Trigonal PtNi4 from first principles

This crystal was modelled from PdNi4 (R-3m; itself made from Ni by substitution) by replacing Pd by Pt.

Method
The geometry is from PBE (VASP, 450 eV cutoff) under symmetry constraints. Values from the machine-learned potential PET-OMat-S follow a separate relaxation.

Computing times, on virtual CPUs of a shared Intel Xeon (Granite Rapids) server
Method | k-points | One run
PBE (VASP) | 16×16×4 | 3.7 min on 2 CPUs
PET-OMat-S | n/a | under 1 s on 1 CPU
One run is the wall time to compute the 5-atom cell from scratch, at fixed geometry with those k-points, plus any analysis of its bands, orbitals and charges, which differs between methods.

The density of states is a broadened average over interpolated bands, and can be 20% or more from the value at the Fermi level itself. The spins were started parallel, and another order may lie lower. The k-mesh alone can make changes of about 3% in the density of states, so its trend here is hardly resolved.

Properties
Property | Method and value
Formation energy (eV/atom) | PBE gives 0.030, PET-OMat-S gives 0.030
Spin moment per atom (μB) | PBE gives 0.60
Volume per atom (Å³) | PBE gives 12.16, PET-OMat-S gives 12.04
Bulk modulus (GPa) | PET-OMat-S gives 211
Density of states at E_F (states/eV per atom) | PBE gives 1.66

It has no band gap in PBE, and the states at the Fermi level are mainly Ni d. r2SCAN in our DFT code has no result, as it didn't converge within the allowed steps.

Stability
At 0 K, PET-OMat-S finds no imaginary vibration in a supercell of 80 atoms. In PBE it is unstable against its elements.

Structure
data_PtNi4
_symmetry_space_group_name_H-M 'R-3m'
_symmetry_Int_Tables_number 166
_cell_length_a 2.614
_cell_length_b 2.614
_cell_length_c 30.84
_cell_angle_alpha 90
_cell_angle_beta 90
_cell_angle_gamma 120
loop_
_atom_site_label
_atom_site_fract_x
_atom_site_fract_y
_atom_site_fract_z
Ni1 0 0 0.4047
Ni2 0 0 0.1986
Pt1 0 0 0